Relaxed structures: In2GaAl2N5

A uniaxial stress strained In2GaAl2N5 along [1-100]. Positive strain is tensile. Indices refer to the conventional cell of the ordered crystal (R3m). The atoms and the rest of the lattice relaxed, so that the only stress is the imposed one.

In2GaAl2N5 (R3m), relaxed in r2SCAN:
{"group": "R3m", "cell": {"a": 3.275, "c": 40.693}, "sites": [["Al", "3a", 0, 0, 0.8016], ["Al", "3a", 0, 0, 0.9999], ["Ga", "3a", 0, 0, 0.1969], ["In", "3a", 0, 0, 0.4006], ["In", "3a", 0, 0, 0.599], ["N", "3a", 0, 0, 0.149], ["N", "3a", 0, 0, 0.347], ["N", "3a", 0, 0, 0.5458], ["N", "3a", 0, 0, 0.756], ["N", "3a", 0, 0, 0.9543]]}

In2GaAl2N5 (R3m), relaxed in PBEsol:
{"group": "R3m", "cell": {"a": 3.275, "c": 40.637}, "sites": [["Al", "3a", 0, 0, 0], ["Al", "3a", 0, 0, 0.8016], ["Ga", "3a", 0, 0, 0.197], ["In", "3a", 0, 0, 0.4005], ["In", "3a", 0, 0, 0.599], ["N", "3a", 0, 0, 0.149], ["N", "3a", 0, 0, 0.3471], ["N", "3a", 0, 0, 0.5458], ["N", "3a", 0, 0, 0.7558], ["N", "3a", 0, 0, 0.9542]]}

In2GaAl2N5 (R3m), -1% uniaxial strain along [1-100], relaxed in r2SCAN:
{"group": "Cm", "cell": {"a": 5.616, "b": 3.288, "c": 13.7, "beta": 97.46}, "sites": [["Al", "2a", 0.3015, 0.5, 0.4046], ["Al", "2a", 0.4999, 0.5, 0.9997], ["Ga", "2a", 0.1968, 0, 0.5906], ["In", "2a", 0.0979, 0.5, 0.7967], ["In", "2a", 0.3995, 0, 0.2015], ["N", "2a", 0.0463, 0.5, 0.6375], ["N", "2a", 0.1494, 0, 0.447], ["N", "2a", 0.2564, 0.5, 0.2681], ["N", "2a", 0.3475, 0, 0.0412], ["N", "2a", 0.4547, 0.5, 0.8631]]}

In2GaAl2N5 (R3m), -1% uniaxial strain along [1-100], relaxed in PBEsol:
{"group": "Cm", "cell": {"a": 5.616, "b": 3.288, "c": 13.681, "beta": 97.46}, "sites": [["Al", "2a", 0.0001, 0, 0], ["Al", "2a", 0.1985, 0, 0.5953], ["Ga", "2a", 0.3031, 0.5, 0.4091], ["In", "2a", 0.1006, 0.5, 0.7987], ["In", "2a", 0.4022, 0, 0.2033], ["N", "2a", 0.0455, 0, 0.1372], ["N", "2a", 0.1524, 0.5, 0.9587], ["N", "2a", 0.2438, 0, 0.7323], ["N", "2a", 0.3505, 0.5, 0.553], ["N", "2a", 0.4535, 0, 0.3624]]}

In2GaAl2N5 (R3m), +1% uniaxial strain along [1-100], relaxed in r2SCAN:
{"group": "Cm", "cell": {"a": 5.73, "b": 3.264, "c": 13.689, "beta": 98.37}, "sites": [["Al", "2a", 0.0001, 0, 0.0002], ["Al", "2a", 0.1985, 0, 0.5953], ["Ga", "2a", 0.303, 0.5, 0.4091], ["In", "2a", 0.0984, 0.5, 0.7981], ["In", "2a", 0.3999, 0, 0.2028], ["N", "2a", 0.0461, 0, 0.1373], ["N", "2a", 0.1534, 0.5, 0.959], ["N", "2a", 0.2444, 0, 0.7323], ["N", "2a", 0.3514, 0.5, 0.5532], ["N", "2a", 0.4547, 0, 0.3627]]}

In2GaAl2N5 (R3m), +1% uniaxial strain along [1-100], relaxed in PBEsol:
{"group": "Cm", "cell": {"a": 5.73, "b": 3.263, "c": 13.67, "beta": 98.4}, "sites": [["Al", "2a", 0, 0, 0.0001], ["Al", "2a", 0.3016, 0.5, 0.4049], ["Ga", "2a", 0.1971, 0, 0.5912], ["In", "2a", 0.1001, 0.5, 0.7972], ["In", "2a", 0.4016, 0, 0.2017], ["N", "2a", 0.0453, 0.5, 0.6375], ["N", "2a", 0.1485, 0, 0.4468], ["N", "2a", 0.2554, 0.5, 0.2673], ["N", "2a", 0.3465, 0, 0.041], ["N", "2a", 0.4539, 0.5, 0.8624]]}

In2GaAl2N5 (R3m), +2% uniaxial strain along [1-100], relaxed in r2SCAN:
{"group": "Cm", "cell": {"a": 5.787, "b": 3.253, "c": 13.681, "beta": 98.78}, "sites": [["Al", "2a", 0.3014, 0.5, 0.4047], ["Al", "2a", 0.4998, 0.5, 0.9998], ["Ga", "2a", 0.1971, 0, 0.591], ["In", "2a", 0.1012, 0.5, 0.7975], ["In", "2a", 0.4026, 0, 0.2022], ["N", "2a", 0.0449, 0.5, 0.6372], ["N", "2a", 0.1482, 0, 0.4467], ["N", "2a", 0.2551, 0.5, 0.2675], ["N", "2a", 0.3462, 0, 0.0409], ["N", "2a", 0.4536, 0.5, 0.8625]]}

In2GaAl2N5 (R3m), +2% uniaxial strain along [1-100], relaxed in PBEsol:
{"group": "Cm", "cell": {"a": 5.786, "b": 3.252, "c": 13.661, "beta": 98.82}, "sites": [["Al", "2a", 0, 0, 0.0002], ["Al", "2a", 0.3016, 0.5, 0.4049], ["Ga", "2a", 0.1971, 0, 0.5913], ["In", "2a", 0.1012, 0.5, 0.7974], ["In", "2a", 0.4026, 0, 0.202], ["N", "2a", 0.0447, 0.5, 0.6374], ["N", "2a", 0.1481, 0, 0.4467], ["N", "2a", 0.255, 0.5, 0.267], ["N", "2a", 0.3461, 0, 0.0409], ["N", "2a", 0.4535, 0.5, 0.8622]]}

In2GaAl2N5 (R3m), +2% uniaxial strain along [1-100], other dimensions held, relaxed in r2SCAN:
{"group": "Cm", "cell": {"a": 5.787, "b": 3.275, "c": 13.701, "beta": 98.09}, "sites": [["Al", "2a", 0.0006, 0, 0.0003], ["Al", "2a", 0.1986, 0, 0.5954], ["Ga", "2a", 0.3038, 0.5, 0.409], ["In", "2a", 0.0963, 0.5, 0.7977], ["In", "2a", 0.3981, 0, 0.2024], ["N", "2a", 0.0461, 0, 0.1376], ["N", "2a", 0.1542, 0.5, 0.9591], ["N", "2a", 0.2442, 0, 0.7326], ["N", "2a", 0.3518, 0.5, 0.5533], ["N", "2a", 0.4561, 0, 0.3627]]}

In2GaAl2N5 (R3m), +2% uniaxial strain along [1-100], other dimensions held, relaxed in PBEsol:
{"group": "Cm", "cell": {"a": 5.786, "b": 3.275, "c": 13.682, "beta": 98.1}, "sites": [["Al", "2a", 0.0004, 0, 0.9999], ["Al", "2a", 0.1984, 0, 0.5952], ["Ga", "2a", 0.3037, 0.5, 0.4087], ["In", "2a", 0.0964, 0.5, 0.7979], ["In", "2a", 0.3981, 0, 0.2024], ["N", "2a", 0.0463, 0, 0.1379], ["N", "2a", 0.1544, 0.5, 0.959], ["N", "2a", 0.2444, 0, 0.7331], ["N", "2a", 0.3519, 0.5, 0.5533], ["N", "2a", 0.4561, 0, 0.3625]]}
